Relaxed structures: La3FeSn

In La3FeSn, every Sn atom was replaced by Ge, In or Sb. Each began in the structure of La3FeSn, and the atoms and the lattice relaxed within its symmetry.

La3FeSn (P4mm), relaxed in N12 (VASP):
{"group": "P4mm", "cell": {"a": 5.181, "c": 5.148}, "sites": [["Fe", "1a", 0, 0, 0.455], ["La", "1a", 0, 0, 0.9971], ["La", "2c", 0, 0.5, 0.4903], ["Sn", "1b", 0.5, 0.5, 0.9892]]}

La3FeSn (P4mm), relaxed in r2SCAN+rVV10 (our DFT code):
{"group": "P4mm", "cell": {"a": 5.237, "c": 5.163}, "sites": [["Fe", "1a", 0, 0, 0.4461], ["La", "1a", 0, 0, 0.0053], ["La", "2c", 0, 0.5, 0.4917], ["Sn", "1b", 0.5, 0.5, 0.9872]]}

La3FeSn (P4mm), relaxed in HSE06 (our DFT code):
{"group": "P4mm", "cell": {"a": 5.278, "c": 5.184}, "sites": [["Fe", "1a", 0, 0, 0.4335], ["La", "1a", 0, 0, 0.013], ["La", "2c", 0, 0.5, 0.494], ["Sn", "1b", 0.5, 0.5, 0.9872]]}

La3FeSn (P4mm), relaxed in AM05 (SIESTA):
{"group": "P4mm", "cell": {"a": 5.181, "c": 5.168}, "sites": [["Fe", "1a", 0, 0, 0.4631], ["La", "1a", 0, 0, 0.9955], ["La", "2c", 0, 0.5, 0.4887], ["Sn", "1b", 0.5, 0.5, 0.9859]]}

La3FeGe (P4mm), unstable to distortion according to a learned potential, relaxed in PBEsol (our DFT code):
{"group": "P4mm", "cell": {"a": 5.089, "c": 5.073}, "sites": [["Fe", "1a", 0, 0, 0.4645], ["Ge", "1b", 0.5, 0.5, 0.984], ["La", "1a", 0, 0, 0.9937], ["La", "2c", 0, 0.5, 0.4898]]}

La3FeGe (P4mm), unstable to distortion according to a learned potential, relaxed in N12 (VASP):
{"group": "P4mm", "cell": {"a": 5.092, "c": 5.082}, "sites": [["Fe", "1a", 0, 0, 0.4645], ["Ge", "1b", 0.5, 0.5, 0.9859], ["La", "1a", 0, 0, 0.9924], ["La", "2c", 0, 0.5, 0.4896]]}

La3FeGe (P4mm), unstable to distortion according to a learned potential, relaxed in r2SCAN+rVV10 (our DFT code):
{"group": "P4mm", "cell": {"a": 5.138, "c": 5.092}, "sites": [["Fe", "1a", 0, 0, 0.4546], ["Ge", "1b", 0.5, 0.5, 0.9835], ["La", "1a", 0, 0, 0], ["La", "2c", 0, 0.5, 0.4919]]}

La3FeGe (P4mm), unstable to distortion according to a learned potential, relaxed in HSE06 (our DFT code):
{"group": "P4mm", "cell": {"a": 5.185, "c": 5.11}, "sites": [["Fe", "1a", 0, 0, 0.438], ["Ge", "1b", 0.5, 0.5, 0.981], ["La", "1a", 0, 0, 0.0094], ["La", "2c", 0, 0.5, 0.4967]]}

La3FeGe (P4mm), unstable to distortion according to a learned potential, relaxed in AM05 (SIESTA):
{"group": "P4mm", "cell": {"a": 5.1, "c": 5.099}, "sites": [["Fe", "1a", 0, 0, 0.4734], ["Ge", "1b", 0.5, 0.5, 0.9841], ["La", "1a", 0, 0, 0.9901], ["La", "2c", 0, 0.5, 0.4872]]}

La3FeIn (P4mm), relaxed in PBEsol (our DFT code):
{"group": "P4mm", "cell": {"a": 5.198, "c": 5.156}, "sites": [["Fe", "1a", 0, 0, 0.454], ["In", "1b", 0.5, 0.5, 0.9853], ["La", "1a", 0, 0, 0.001], ["La", "2c", 0, 0.5, 0.4907]]}

La3FeIn (P4mm), relaxed in r2SCAN+rVV10 (our DFT code):
{"group": "P4mm", "cell": {"a": 5.253, "c": 5.19}, "sites": [["Fe", "1a", 0, 0, 0.447], ["In", "1b", 0.5, 0.5, 0.9847], ["La", "1a", 0, 0, 0.0076], ["La", "2c", 0, 0.5, 0.4913]]}

La3FeIn (P4mm), relaxed in HSE06 (our DFT code):
{"group": "P4mm", "cell": {"a": 5.311, "c": 5.218}, "sites": [["Fe", "1a", 0, 0, 0.4331], ["In", "1b", 0.5, 0.5, 0.9853], ["La", "1a", 0, 0, 0.0151], ["La", "2c", 0, 0.5, 0.4942]]}

La3FeIn (P4mm), relaxed in AM05 (SIESTA):
{"group": "P4mm", "cell": {"a": 5.199, "c": 5.197}, "sites": [["Fe", "1a", 0, 0, 0.474], ["In", "1b", 0.5, 0.5, 0.9839], ["La", "1a", 0, 0, 0.9911], ["La", "2c", 0, 0.5, 0.4865]]}

La3FeSb (P4mm), relaxed in PBEsol (our DFT code):
{"group": "P4mm", "cell": {"a": 5.18, "c": 5.106}, "sites": [["Fe", "1a", 0, 0, 0.4529], ["La", "1a", 0, 0, 0.9967], ["La", "2c", 0, 0.5, 0.4924], ["Sb", "1b", 0.5, 0.5, 0.9876]]}

La3FeSb (P4mm), relaxed in N12 (VASP):
{"group": "P4mm", "cell": {"a": 5.171, "c": 5.123}, "sites": [["Fe", "1a", 0, 0, 0.4589], ["La", "1a", 0, 0, 0.9943], ["La", "2c", 0, 0.5, 0.4904], ["Sb", "1b", 0.5, 0.5, 0.988]]}

La3FeSb (P4mm), relaxed in r2SCAN+rVV10 (our DFT code):
{"group": "P4mm", "cell": {"a": 5.248, "c": 5.126}, "sites": [["Fe", "1a", 0, 0, 0.4456], ["La", "1a", 0, 0, 0.0023], ["La", "2c", 0, 0.5, 0.4932], ["Sb", "1b", 0.5, 0.5, 0.9875]]}

La3FeSb (P4mm), relaxed in HSE06 (our DFT code):
{"group": "P4mm", "cell": {"a": 5.305, "c": 5.129}, "sites": [["Fe", "1a", 0, 0, 0.4357], ["La", "1a", 0, 0, 0.0114], ["La", "2c", 0, 0.5, 0.4937], ["Sb", "1b", 0.5, 0.5, 0.9873]]}

La3FeSb (P4mm), relaxed in AM05 (SIESTA):
{"group": "P4mm", "cell": {"a": 5.185, "c": 5.143}, "sites": [["Fe", "1a", 0, 0, 0.4589], ["La", "1a", 0, 0, 0.9945], ["La", "2c", 0, 0.5, 0.4907], ["Sb", "1b", 0.5, 0.5, 0.9871]]}

La3FeGe (P4mm), held on the lattice of La3FeSn, relaxed in r2SCAN (our DFT code) (doubtful):
{"group": "P4mm", "cell": {"a": 5.276, "c": 5.188}, "sites": [["Fe", "1a", 0, 0, 0.4448], ["Ge", "1b", 0.5, 0.5, 0.9724], ["La", "1a", 0, 0, 0.0103], ["La", "2c", 0, 0.5, 0.4972]]}

La3FeGe (P4mm), held on the lattice of La3FeSn, relaxed in PBEsol (our DFT code):
{"group": "P4mm", "cell": {"a": 5.174, "c": 5.139}, "sites": [["Fe", "1a", 0, 0, 0.4556], ["Ge", "1b", 0.5, 0.5, 0.9827], ["La", "1a", 0, 0, 0.9996], ["La", "2c", 0, 0.5, 0.492]]}

La3FeGe (P4mm), held on the lattice of La3FeSn, relaxed in N12 (VASP):
{"group": "P4mm", "cell": {"a": 5.179, "c": 5.149}, "sites": [["Fe", "1a", 0, 0, 0.456], ["Ge", "1b", 0.5, 0.5, 0.9851], ["La", "1a", 0, 0, 0.9976], ["La", "2c", 0, 0.5, 0.4916]]}

La3FeGe (P4mm), held on the lattice of La3FeSn, relaxed in r2SCAN+rVV10 (our DFT code):
{"group": "P4mm", "cell": {"a": 5.237, "c": 5.163}, "sites": [["Fe", "1a", 0, 0, 0.4467], ["Ge", "1b", 0.5, 0.5, 0.9788], ["La", "1a", 0, 0, 0.0069], ["La", "2c", 0, 0.5, 0.4947]]}

La3FeGe (P4mm), held on the lattice of La3FeSn, relaxed in HSE06 (our DFT code):
{"group": "P4mm", "cell": {"a": 5.278, "c": 5.185}, "sites": [["Fe", "1a", 0, 0, 0.4359], ["Ge", "1b", 0.5, 0.5, 0.9725], ["La", "1a", 0, 0, 0.0157], ["La", "2c", 0, 0.5, 0.4989]]}

La3FeGe (P4mm), held on the lattice of La3FeSn, relaxed in AM05 (SIESTA):
{"group": "P4mm", "cell": {"a": 5.172, "c": 5.17}, "sites": [["Fe", "1a", 0, 0, 0.4648], ["Ge", "1b", 0.5, 0.5, 0.9824], ["La", "1a", 0, 0, 0.9955], ["La", "2c", 0, 0.5, 0.4896]]}
